Relaxed structures: NaLiHg

In NaLiHg, one Li atom in 12 was replaced by Cu, Ag or In. All runs used one cell of 36 atoms, in which the atoms and the lattice relaxed.

NaLiHg (P-6m2), relaxed in PBE (Quantum ESPRESSO):
{"group": "P-6m2", "cell": {"a": 4.981, "c": 3.344}, "sites": [["Hg", "1d", "1/3", "2/3", 0.5], ["Li", "1f", "2/3", "1/3", 0.5], ["Na", "1a", 0, 0, 0]]}

Cu substituting for Li in NaLiHg (P-6m2), 1 in 12, relaxed in PBE (Quantum ESPRESSO):
{"group": "P-6m2", "cell": {"a": 9.871, "c": 10.137}, "sites": [["Cu", "1a", 0, 0, 0], ["Hg", "1e", "2/3", "1/3", 0], ["Hg", "2i", "2/3", "1/3", 0.3498], ["Hg", "3j", 0.1595, 0.3191, 0], ["Hg", "6n", 0.1691, 0.3382, 0.3208], ["Li", "2g", 0, 0, 0.2677], ["Li", "3j", 0.0095, 0.5047, 0], ["Li", "6n", 0.5022, 0.0043, 0.3391], ["Na", "1d", "1/3", "2/3", 0.5], ["Na", "2h", "1/3", "2/3", 0.1646], ["Na", "3k", 0.2952, 0.1476, 0.5], ["Na", "6n", 0.3423, 0.1711, 0.1636]]}

Ag substituting for Li in NaLiHg (P-6m2), 1 in 12, relaxed in PBE (Quantum ESPRESSO):
{"group": "P-6m2", "cell": {"a": 9.965, "c": 10.002}, "sites": [["Ag", "1a", 0, 0, 0], ["Hg", "1e", "2/3", "1/3", 0], ["Hg", "2i", "2/3", "1/3", 0.3197], ["Hg", "3j", 0.1702, 0.3403, 0], ["Hg", "6n", 0.1682, 0.3364, 0.3364], ["Li", "2g", 0, 0, 0.3125], ["Li", "3j", 0.5006, 0.0011, 0], ["Li", "6n", 0.5011, 0.0023, 0.3317], ["Na", "1d", "1/3", "2/3", 0.5], ["Na", "2h", "1/3", "2/3", 0.1663], ["Na", "3k", 0.3319, 0.166, 0.5], ["Na", "6n", 0.3258, 0.1629, 0.1635]]}

In substituting for Li in NaLiHg (P-6m2), 1 in 12, relaxed in PBE (Quantum ESPRESSO):
{"group": "P-6m2", "cell": {"a": 10.008, "c": 10.02}, "sites": [["Hg", "1e", "2/3", "1/3", 0], ["Hg", "2i", "2/3", "1/3", 0.3253], ["Hg", "3j", 0.1728, 0.3457, 0], ["Hg", "6n", 0.169, 0.3381, 0.337], ["In", "1a", 0, 0, 0], ["Li", "2g", 0, 0, 0.3151], ["Li", "3j", 0.5002, 0.0004, 0], ["Li", "6n", 0.5011, 0.0022, 0.3328], ["Na", "1d", "1/3", "2/3", 0.5], ["Na", "2h", "1/3", "2/3", 0.1658], ["Na", "3k", 0.3322, 0.1661, 0.5], ["Na", "6n", 0.3329, 0.1664, 0.1657]]}
